Relaxed structures: BiSb3SeTe5

In BiSb3SeTe5, one Sb atom in 9 (site 3 of 3) was replaced by Ti, Ge or Cd. All runs used one cell of 30 atoms, in which the atoms and the lattice relaxed.

BiSb3SeTe5 (Cm), relaxed in r2SCAN+D3(BJ) (VASP):
{"group": "Cm", "cell": {"a": 7.387, "b": 4.267, "c": 20.656, "beta": 96.87}, "sites": [["Bi", "2a", 0.1996, 0, 0.598], ["Sb", "2a", 0.1951, 0.5, 0.0862], ["Sb", "2a", 0.2998, 0.5, 0.3991], ["Sb", "2a", 0.3054, 0, 0.9161], ["Se", "2a", 0.0003, 0, 0.0013], ["Te", "2a", 0.1053, 0, 0.3165], ["Te", "2a", 0.1108, 0.5, 0.8331], ["Te", "2a", 0.3897, 0, 0.1693], ["Te", "2a", 0.3953, 0.5, 0.6848], ["Te", "2a", 0.4986, 0, 0.4956]]}

BiSb3SeTe5 (Cm), relaxed in rev-vdW-DF2 (VASP):
{"group": "Cm", "cell": {"a": 7.44, "b": 4.299, "c": 20.332, "beta": 97.04}, "sites": [["Bi", "2a", 0.2005, 0, 0.6], ["Sb", "2a", 0.1955, 0.5, 0.088], ["Sb", "2a", 0.2992, 0.5, 0.3969], ["Sb", "2a", 0.3048, 0, 0.9142], ["Se", "2a", 0.0002, 0, 0.0013], ["Te", "2a", 0.1037, 0, 0.3119], ["Te", "2a", 0.1093, 0.5, 0.8289], ["Te", "2a", 0.3911, 0, 0.1737], ["Te", "2a", 0.3971, 0.5, 0.6893], ["Te", "2a", 0.4987, 0, 0.4958]]}

Ti substituting for Sb (site 3 of 3) in BiSb3SeTe5 (Cm), 1 in 9, spin-polarized, relaxed in rev-vdW-DF2 (VASP):
30
Lattice="0.0014 -7.4023 0 -6.4127 3.7024 0 2.1375 -1.2341 -20.0999" pbc="T T T"
Sb -2.137 -3.701 -18.374
Sb -4.274 0.001 -18.375
Sb 0.001 -0.001 -18.372
Te -4.272 -2.468 -16.632
Te 0.002 -2.469 -16.632
Te -2.139 1.235 -16.629
Te 0 -4.936 -13.817
Te -2.136 -1.232 -13.817
Te -4.278 2.47 -13.794
Bi -2.127 -3.696 -12.007
Bi -4.274 -0.009 -12.007
Bi -0.013 0.008 -11.994
Te -4.277 -2.592 -9.834
Te 0.107 -2.402 -9.834
Te -2.243 1.295 -9.834
Ti -4.28 2.471 -8.171
Sb 0.003 -4.928 -7.922
Sb -2.142 -1.238 -7.922
Te 0.194 -0.112 -6.452
Te -2.329 -3.814 -6.445
Te -4.272 0.224 -6.445
Te -4.274 -2.454 -3.526
Te -0.01 -2.474 -3.526
Te -2.127 1.228 -3.527
Sb 0.003 -4.937 -1.794
Sb -2.135 -1.234 -1.794
Sb -4.274 2.467 -1.813
Se -2.136 -3.703 -0.021
Se -4.273 0.001 -0.021
Se -0.002 0.001 -0.015

Ge substituting for Sb (site 3 of 3) in BiSb3SeTe5 (Cm), 1 in 9, relaxed in r2SCAN+D3(BJ) (VASP):
30
Lattice="-0.0097 -7.3275 0.0057 -6.3312 3.6553 -0.0115 2.0847 -1.2036 -20.5667" pbc="T T T"
Sb -2.144 -3.65 -18.835
Sb -4.252 0.01 -18.841
Sb -0.028 0.016 -18.835
Te -4.258 -2.431 -17.12
Te -0.033 -2.424 -17.114
Te -2.142 1.237 -17.119
Te -0.017 -4.879 -14.081
Te -2.124 -1.218 -14.087
Te -4.232 2.443 -14.072
Bi -2.116 -3.648 -12.267
Bi -4.239 -0.016 -12.273
Bi -0.031 0.018 -12.266
Te -4.246 -2.476 -10.166
Te 0.012 -2.413 -10.16
Te -2.163 1.249 -10.165
Sb -0.029 -4.872 -8.206
Sb -2.137 -1.211 -8.212
Ge -4.241 2.449 -8.166
Te -2.215 -3.694 -6.563
Te 0.047 -0.027 -6.563
Te -4.25 0.093 -6.568
Te -4.212 -2.453 -3.523
Te 0.009 -2.454 -3.517
Te -2.09 1.207 -3.524
Sb 0.006 -4.893 -1.794
Sb -2.1 -1.231 -1.799
Sb -4.208 2.429 -1.812
Se -2.112 -3.67 -0.034
Se -4.219 -0.008 -0.04
Se -6.325 3.652 -0.048

Ge substituting for Sb (site 3 of 3) in BiSb3SeTe5 (Cm), 1 in 9, relaxed in rev-vdW-DF2 (VASP):
30
Lattice="-0.033 -7.4015 0.0056 -6.3603 3.6721 -0.0112 2.0945 -1.2093 -20.2131" pbc="T T T"
Sb -2.174 -3.691 -18.476
Sb -4.284 -0.001 -18.482
Sb -0.033 0.019 -18.475
Te -4.302 -2.465 -16.738
Te -0.05 -2.443 -16.732
Te -2.162 1.248 -16.735
Te -0.023 -4.934 -13.927
Te -2.132 -1.242 -13.933
Te -4.242 2.449 -13.915
Bi -2.137 -3.691 -12.088
Bi -4.265 -0.033 -12.094
Bi -0.03 0.017 -12.087
Te -4.278 -2.514 -10.001
Te 0.005 -2.439 -9.996
Te -2.171 1.254 -9.997
Sb -0.05 -4.917 -8.009
Sb -2.16 -1.228 -8.015
Ge -4.266 2.463 -8.006
Te -2.25 -3.73 -6.354
Te 0.036 -0.021 -6.354
Te -4.287 0.084 -6.359
Te -4.235 -2.496 -3.554
Te -2.085 1.204 -3.559
Te 0.011 -2.486 -3.549
Sb -0.006 -4.945 -1.802
Sb -2.114 -1.251 -1.807
Sb -4.223 2.438 -1.826
Se -2.135 -3.713 -0.035
Se -4.245 -0.024 -0.041
Se -6.352 3.667 -0.049

Cd substituting for Sb (site 3 of 3) in BiSb3SeTe5 (Cm), 1 in 9, relaxed in r2SCAN+D3(BJ) (VASP):
30
Lattice="-0.0158 -7.3712 0.0152 -6.36 3.6719 -0.0304 2.0517 -1.1845 -20.3628" pbc="T T T"
Sb -4.317 0.036 -18.652
Sb -2.205 -3.65 -18.637
Sb -0.078 0.045 -18.645
Te -4.328 -2.416 -16.941
Te -0.088 -2.415 -16.926
Te -2.208 1.275 -16.935
Te -0.037 -4.897 -13.972
Te -2.153 -1.219 -13.987
Te -4.267 2.463 -13.965
Bi -2.147 -3.663 -12.169
Bi -4.278 -0.008 -12.184
Bi -0.051 0.03 -12.167
Te -4.298 -2.496 -10.106
Te -0.003 -2.401 -10.091
Te -2.21 1.276 -10.101
Sb -0.057 -4.89 -8.11
Sb -2.169 -1.205 -8.125
Cd -4.278 2.47 -8.085
Te -2.141 -3.633 -6.485
Te -4.3 -0.028 -6.5
Te -0.093 0.054 -6.499
Te -4.223 -2.501 -3.502
Te 0.039 -2.464 -3.487
Te -2.11 1.218 -3.49
Sb 0.006 -4.926 -1.772
Sb -2.107 -1.242 -1.787
Sb -4.223 2.438 -1.79
Se -2.109 -3.695 -0.024
Se -4.23 -0.025 -0.039
Se -0.017 0.01 -0.019

Cd substituting for Sb (site 3 of 3) in BiSb3SeTe5 (Cm), 1 in 9, relaxed in rev-vdW-DF2 (VASP):
30
Lattice="-0.0217 -7.4256 0.0131 -6.3982 3.694 -0.0263 2.0729 -1.1968 -20.0671" pbc="T T T"
Sb -2.21 -3.687 -18.336
Sb -4.332 0.026 -18.35
Sb -0.071 0.041 -18.338
Te -4.353 -2.439 -16.611
Te -0.086 -2.436 -16.598
Te -2.21 1.276 -16.603
Te -0.033 -4.935 -13.851
Te -2.163 -1.236 -13.864
Te -4.288 2.476 -13.855
Bi -2.162 -3.699 -12.022
Bi -4.298 -0.01 -12.035
Bi -0.045 0.026 -12.027
Te -4.32 -2.518 -9.956
Te -0.001 -2.425 -9.942
Te -2.215 1.279 -9.948
Sb -2.169 -1.227 -7.952
Sb -0.044 -4.934 -7.938
Cd -4.289 2.476 -7.934
Te -2.167 -3.685 -6.293
Te -4.313 -0.012 -6.306
Te -0.054 0.031 -6.304
Te -4.262 -2.518 -3.542
Te 0.028 -2.475 -3.529
Te -2.129 1.229 -3.533
Sb -0.012 -4.958 -1.792
Sb -2.132 -1.242 -1.805
Sb -4.261 2.46 -1.801
Se -2.132 -3.719 -0.025
Se -4.265 -0.026 -0.038
Se -0.019 0.011 -0.028
